Mg3YLu2Co2Au (Amm2)

This crystal was built from Mg3Y3Ir2Au (P-62m) by replacing 66.7% of the Y by Lu in an ordered pattern, then replacing Ir by Co.

We optimised the atoms and lattice with plane-wave r2SCAN in VASP, keeping the symmetry. We then ran TM (VASP) on the result. For comparison we relaxed it with PBEsol (VASP) and the machine-learned potential PET-OMat-S.

Computing times, on virtual CPUs of a shared Intel Xeon server
Method | k-points | One run
r2SCAN (VASP) | 5×5×8 | not given
r2SCAN (GPAW) | 5×5×8 | 6.1 min on 8 CPUs
PBEsol (VASP) | 5×5×8 | not given
TM (VASP) | 5×5×8 | not given
PET-OMat-S | n/a | under 1 s on 1 CPU
One run is the wall time to compute the 9-atom cell from scratch, at fixed geometry with those k-points, plus any analysis of its bands, orbitals and charges, which differs between methods.

The properties listed below are for a state with no moment on Co. TM is Tao and Mo's meta-GGA, which comes from an expansion of the density matrix. The density of states is a broadened average over interpolated bands, and can be 20% or more from the value at the Fermi level itself.

Property | Method and value
Formation energy (eV/atom) | r2SCAN gives −0.224, PBEsol gives −0.266, PET-OMat-S gives −0.300
Volume per atom (Å³) | r2SCAN gives 19.86, PBEsol gives 19.40, PET-OMat-S gives 20.24
Bulk modulus (GPa) | PET-OMat-S gives 70
Density of states at E_F (states/eV per atom) | r2SCAN gives 0.74, PBEsol gives 0.77, TM gives 0.80

It has no band gap in r2SCAN.

At 0 K, PET-OMat-S finds no imaginary vibration in a supercell of 18 atoms.

The crystal is orthorhombic, Amm2 (No. 38), with a = 3.967 Å, b = 12.510 Å, c = 7.203 Å. Its sites are Mg 2b (1/2, 0, 0.746), 4e (1/2, 0.1280, 0.127); Y 2a (0, 0, 0.420); Lu 4d (0, 0.2912, 0.291); Co 4e (1/2, 0.3300, 0.001); Au 2a (0, 0, 0.996).